Rb4SrMgZn2F12 (I4/mmm)

Rb4SrMgZn2F12 was derived from K2CaZnF6 (P4/mmm; itself made from KZnF3 by substitution) by replacing K by Rb, then replacing Ca by Mg, then replacing 50% of the Mg by Sr in an ordered pattern.

Quantum ESPRESSO relaxed the cell in PBEsol, with GBRV 1.5 ultrasoft PBEsol pseudopotentials, cutoffs of 45 Ry for the orbitals and 360 Ry for the density, and Gaussian smearing of 0.02 eV. That geometry also served for the hybrid HSE06@PBE (GPAW).

Computing times, on virtual CPUs of a shared server
Method | k-points | One run
PBEsol (Quantum ESPRESSO) | 4×4×4 | 2.9 min on 6 CPUs
mBJ (VASP) | 4×4×4 | not given
HSE06@PBE (GPAW) | 2×2×2 | not given
One run is the wall time to compute the 20-atom cell from scratch, at fixed geometry with those k-points, plus any analysis of its bands, orbitals and charges, which differs between methods.

The crystal is tetragonal (I4/mmm). Its primitive cell in fractional coordinates:
a, b, c = 6.019, 6.019, 9.423 Å; α, β, γ = 108.62°, 108.62°, 90°
F 0.3731 0.8731 0.7462
F 0.8611 0.3611 0.7222
F 0.2721 0.7721 0
F 0.7279 0.2279 0
F 0.7279 0.7721 0
F 0.2721 0.2279 0
F 0.1389 0.6389 0.2778
F 0.6269 0.1269 0.2538
F 0.5 0 0.5
F 0 0.5 0.5
F 0 0 0.5
F 0.5 0.5 0.5
Rb 0.3682 0.3682 0.7364
Rb 0.8682 0.8682 0.7364
Rb 0.1318 0.1318 0.2636
Rb 0.6318 0.6318 0.2636
Sr 0 0.5 0
Mg 0.5 0 0
Zn 0.2554 0.7554 0.5107
Zn 0.7446 0.2446 0.4893

Method | Band gap (eV) | Formation energy (eV/atom) | Volume per atom (Å³)
PBEsol | 4.69 | −2.939 | 15.23
HSE06@PBE | 7.19 | n/a | n/a

In PBEsol the gap is direct in this ordered cell; the valence edge is mainly F p and Zn d.

At 0 K, the machine-learned potential PET-MAD-S 1.6 finds it unstable, with imaginary vibration at the zone centre (down to 27i cm⁻¹). Its PBEsol energy of mixing from Rb2MgZnF6 and Rb2SrZnF6 in the P4/mmm structure is −16 meV/atom.